Relaxed structures: MgAu7Al2

In MgAu7Al2, one Au atom in 21 (11-fold site) was replaced by Li, Zn or Ag. All runs used one cell of 30 atoms, in which the atoms and the lattice relaxed.

MgAu7Al2 (Fmmm), relaxed in PBEsol:
{"group": "Fmmm", "cell": {"a": 6.007, "b": 6.029, "c": 19.444}, "sites": [["Al", "8i", 0, 0, 0.3264], ["Au", "4b", 0, 0, 0.5], ["Au", "8f", 0.25, 0.25, 0.25], ["Au", "16j", 0.25, 0.25, 0.0988], ["Mg", "4a", 0, 0, 0]]}

MgAu7Al2 (Fmmm), relaxed in r2SCAN:
{"group": "Fmmm", "cell": {"a": 6.05, "b": 6.072, "c": 19.536}, "sites": [["Al", "8i", 0, 0, 0.3264], ["Au", "4b", 0, 0, 0.5], ["Au", "8f", 0.25, 0.25, 0.25], ["Au", "16j", 0.25, 0.25, 0.099], ["Mg", "4a", 0, 0, 0]]}

Li substituting for Au (11-fold site) in MgAu7Al2 (Fmmm), 1 in 21, relaxed in PBEsol:
30
Lattice="4.2829 4.2581 0 8.5308 -4.223 0 -2.1415 -2.129 -9.6887" pbc="T T T"
Mg 6.401 -2.106 -9.661
Au 0.087 -0.021 -9.633
Au 4.184 0.032 -9.633
Au 6.381 -4.252 -7.795
Au 8.588 -2.152 -7.774
Au 4.214 -2.06 -7.774
Li 2.136 0.006 -7.778
Au 6.421 0.041 -7.795
Au -0.006 -2.123 -7.748
Al 8.542 0.023 -6.375
Al 8.439 -4.224 -6.284
Al 4.363 0.013 -6.284
Au 2.136 0.006 -4.958
Au 6.336 -4.22 -4.824
Au 4.267 -2.115 -4.845
Au 8.535 -2.097 -4.845
Au 6.466 0.009 -4.824
Au 4.277 2.135 -4.829
Al 2.123 -2.088 -3.38
Al 2.148 2.1 -3.38
Al 6.401 -2.106 -3.336
Au 4.25 -2.121 -1.92
Au 8.552 -2.09 -1.92
Au 2.136 0.006 -1.914
Au 6.439 0.043 -1.899
Au 10.646 0.004 -1.899
Au 4.277 2.135 -1.911
Mg 8.536 -4.18 -0.053
Mg 4.266 -0.032 -0.053
Au 6.401 -2.106 -0.008

Li substituting for Au (11-fold site) in MgAu7Al2 (Fmmm), 1 in 21, relaxed in r2SCAN:
30
Lattice="4.3109 4.2846 0 8.595 -4.2578 0 -2.1554 -2.1423 -9.7346" pbc="T T T"
Mg 6.448 -2.124 -9.706
Au 0.115 -0.03 -9.667
Au 4.187 0.039 -9.667
Au 6.428 -4.278 -7.834
Au 8.67 -2.184 -7.807
Au -0.004 -2.138 -7.773
Au 4.227 -2.065 -7.807
Li 2.151 0.004 -7.802
Au 6.469 0.029 -7.834
Al 8.604 0.018 -6.416
Al 8.488 -4.259 -6.304
Al 4.409 0.01 -6.304
Au 2.151 0.004 -4.997
Au 4.299 -2.133 -4.867
Au 8.598 -2.115 -4.867
Au 6.376 -4.248 -4.846
Au 6.521 -0.001 -4.846
Au 4.306 2.147 -4.849
Al 2.14 -2.104 -3.401
Al 2.162 2.113 -3.401
Al 6.448 -2.124 -3.345
Au 4.279 -2.139 -1.931
Au 8.618 -2.109 -1.931
Au 2.151 0.004 -1.935
Au 6.487 0.043 -1.908
Au 10.721 -0.007 -1.908
Au 4.306 2.147 -1.93
Mg 8.604 -4.205 -0.064
Mg 4.293 -0.044 -0.064
Au 6.448 -2.124 -0.009

Zn substituting for Au (11-fold site) in MgAu7Al2 (Fmmm), 1 in 21, relaxed in PBEsol:
30
Lattice="4.268 4.272 0 8.5417 -4.2777 0 -2.134 -2.136 -9.6267" pbc="T T T"
Mg 6.406 -2.14 -9.591
Au 0.119 -0.025 -9.57
Au 4.151 0.023 -9.57
Au 6.4 -4.274 -7.748
Au 8.624 -2.177 -7.721
Au 0.001 -2.137 -7.685
Au 4.188 -2.102 -7.721
Zn 2.135 -0.001 -7.724
Au 6.412 -0.005 -7.748
Al 8.463 -4.272 -6.253
Al 4.349 -0.007 -6.253
Al 8.54 -0.004 -6.329
Au 2.135 -0.001 -4.946
Au 6.359 -4.259 -4.787
Au 4.293 -2.152 -4.81
Au 8.518 -2.128 -4.81
Au 6.453 -0.02 -4.787
Au 4.269 2.135 -4.813
Al 2.14 -2.11 -3.379
Al 2.13 2.108 -3.379
Al 6.406 -2.14 -3.273
Au 4.24 -2.163 -1.885
Au 8.572 -2.117 -1.885
Au 2.135 -0.001 -1.928
Au 6.415 0.032 -1.88
Au 10.665 -0.04 -1.88
Au 4.269 2.135 -1.939
Mg 8.568 -4.225 -0.05
Au 6.406 -2.14 -0.009
Mg 4.244 -0.055 -0.05

Zn substituting for Au (11-fold site) in MgAu7Al2 (Fmmm), 1 in 21, relaxed in r2SCAN:
30
Lattice="4.2982 4.3024 0 8.5959 -4.3019 0 -2.1491 -2.1512 -9.6776" pbc="T T T"
Mg 6.447 -2.151 -9.64
Au 0.144 -0.032 -9.612
Au 4.154 0.032 -9.612
Au 6.438 -4.29 -7.789
Au 8.699 -2.194 -7.758
Au 4.195 -2.108 -7.758
Zn 2.149 0 -7.755
Au 6.456 -0.012 -7.789
Au 0 -2.151 -7.719
Al 8.596 0 -6.366
Al 8.508 -4.296 -6.283
Al 4.386 -0.006 -6.283
Au 2.149 0 -4.986
Au 6.396 -4.281 -4.811
Au 4.322 -2.165 -4.833
Au 8.572 -2.137 -4.833
Au 6.498 -0.021 -4.811
Au 4.298 2.151 -4.839
Al 2.153 -2.123 -3.401
Al 2.145 2.123 -3.401
Al 6.447 -2.151 -3.281
Au 2.149 0 -1.952
Au 4.298 2.151 -1.96
Au 4.262 -2.176 -1.894
Au 8.632 -2.125 -1.894
Au 6.458 0.039 -1.889
Au 10.734 -0.039 -1.889
Mg 8.628 -4.24 -0.057
Mg 4.266 -0.062 -0.057
Au 6.447 -2.151 -0.01

Ag substituting for Au (11-fold site) in MgAu7Al2 (Fmmm), 1 in 21, relaxed in PBEsol:
30
Lattice="4.2581 4.2456 0 8.5285 -4.258 0 -2.1291 -2.1228 -9.723" pbc="T T T"
Mg 6.395 -2.131 -9.712
Au 0.019 -0.008 -9.712
Au 4.243 0.004 -9.712
Au 6.39 -4.257 -7.807
Au 8.552 -2.156 -7.803
Au 0.002 -2.125 -7.793
Au 4.239 -2.106 -7.803
Ag 2.131 -0.002 -7.802
Au 6.4 -0.005 -7.807
Al 8.524 -0.008 -6.368
Al 8.488 -4.26 -6.325
Al 4.303 -0.002 -6.325
Au 6.372 -4.251 -4.853
Au 4.264 -2.131 -4.859
Au 8.526 -2.131 -4.859
Au 2.131 -0.002 -4.897
Au 6.419 -0.011 -4.853
Au 4.26 2.121 -4.852
Al 2.13 -2.119 -3.379
Al 6.395 -2.131 -3.366
Al 2.133 2.115 -3.379
Au 4.26 -2.136 -1.925
Au 8.531 -2.127 -1.925
Au 2.131 -0.002 -1.93
Au 6.403 0 -1.916
Au 10.645 -0.016 -1.916
Au 4.26 2.121 -1.916
Mg 8.534 -4.234 -0.025
Au 6.395 -2.131 0
Mg 4.257 -0.028 -0.025

Ag substituting for Au (11-fold site) in MgAu7Al2 (Fmmm), 1 in 21, relaxed in r2SCAN:
30
Lattice="4.2906 4.275 0 8.592 -4.286 0 -2.1453 -2.1375 -9.7718" pbc="T T T"
Mg 6.443 -2.145 -9.759
Au 0.026 -0.012 -9.758
Au 4.268 0.008 -9.758
Au 6.436 -4.283 -7.844
Au 8.625 -2.177 -7.839
Au 0.002 -2.139 -7.825
Au 4.261 -2.113 -7.839
Ag 2.147 -0.002 -7.835
Au 6.45 -0.007 -7.844
Al 8.588 -0.007 -6.408
Al 8.538 -4.289 -6.348
Al 4.348 -0.001 -6.348
Au 6.411 -4.277 -4.876
Au 4.295 -2.146 -4.883
Au 8.591 -2.144 -4.883
Au 2.147 -0.002 -4.928
Au 6.475 -0.013 -4.876
Au 4.292 2.136 -4.873
Al 2.144 -2.133 -3.397
Al 6.443 -2.145 -3.381
Al 2.15 2.13 -3.397
Au 4.29 -2.152 -1.939
Au 8.596 -2.137 -1.939
Au 2.147 -0.002 -1.948
Au 6.453 0.001 -1.928
Au 10.724 -0.016 -1.928
Au 4.292 2.136 -1.928
Mg 8.6 -4.252 -0.035
Au 6.443 -2.145 0.001
Mg 4.286 -0.037 -0.035
